ZrIrSb (F-43m)

ZrIrSb was derived from TiIrSb (F-43m) by replacing Ti by Zr.

Method
The geometry is from r2SCAN (VASP, 450 eV cutoff) under symmetry constraints. Values from the hybrid HSE06 (VASP) follow a separate relaxation.

Computing times, on virtual CPUs of a shared Intel Xeon server
Method | k-points | One run
r2SCAN (VASP) | 8×8×8 | not given
SCAN (GPAW) | 8×8×8 | 65 s on 2 CPUs
DD-RSH-CAM (VASP) | 4×4×4 | not given
HSE06 (VASP) | 4×4×4 | not given
One run is the wall time to compute the 3-atom cell from scratch, at fixed geometry with those k-points, plus any analysis of its bands, orbitals and charges, which differs between methods. One run of DD-RSH-CAM (VASP) leaves out the run for its permittivity. Semilocal runs correct the energies, forces and stresses of HSE06 (VASP) for a coarse k-mesh, and a single run's time leaves them out.

Spin-orbit coupling is left out of the gap, though the crystal holds Ir and Sb. A mobility here is the drift mobility that phonons alone allow, with no impurities, defects or alloy disorder; a Hall mobility can be 0.6 to 2 times that. It is from the Boltzmann equation at the r2SCAN geometry, with bands fitted to a separate HSE06 run and spin–orbit coupling added. The phonons and couplings are PBEsol's, as the program for them takes no meta-GGA. The phonons are adjusted to match the speeds of sound and zone-centre vibrations of r2SCAN (VASP), and PBEsol's permittivity is lowered by a rule tuned to measured ones. In tests with r2SCAN the mobility was 0.7 to 1.2 times the highest measured one for the purest crystals (Si, Ge, GaAs and InP). Across 33 crystals this ratio was typically 1.3, as it was with PBEsol, and between 0.8 and 5 in four cases out of five. A change of under about 10% can be numerical. For holes, two kinds of valley lie so close in energy that HSE06's usual error could change the mobility greatly. The HSE06 k-mesh is coarse, which can put its gap about 0.05 eV off.

Structure
The crystal is cubic, F-43m (No. 216), with a = 6.331 Å. Its sites are Zr 4a (0, 0, 0); Sb 4b (0, 0, 1/2); Ir 4c (1/4, 1/4, 1/4).

Properties
Property | Method and value
Band gap (eV) | r2SCAN gives 1.69, HSE06 gives 2.14
Formation energy (eV/atom) | r2SCAN gives −1.131, HSE06 gives −1.239
Volume per atom (Å³) | r2SCAN gives 21.15, HSE06 gives 20.85
Electron mobility at 300 K (mean over directions), in cm²/(V s) | r2SCAN gives 90

In r2SCAN the gap is indirect; the valence edge is mainly Zr d and Ir p; the conduction edge is mainly Zr d.

Experiment
The measured lattice constant a is 6.292 Å at 295 K (Yadav et al., 2021), while r2SCAN gives 6.331 Å. The measured volume per atom is 20.76 Å³ at 295 K (Yadav et al., 2021), while r2SCAN gives 21.15 Å³. The measured smallest direct gap is 1.9 eV (Gautier et al., 2015), while r2SCAN gives 2.05 eV. The measured optical gap is 1.9 eV (Gautier et al., 2014; an optical onset is not the band gap), while HSE06 gives 2.14 eV.

Stability
At 0 K, r2SCAN finds no imaginary vibration at the zone centre.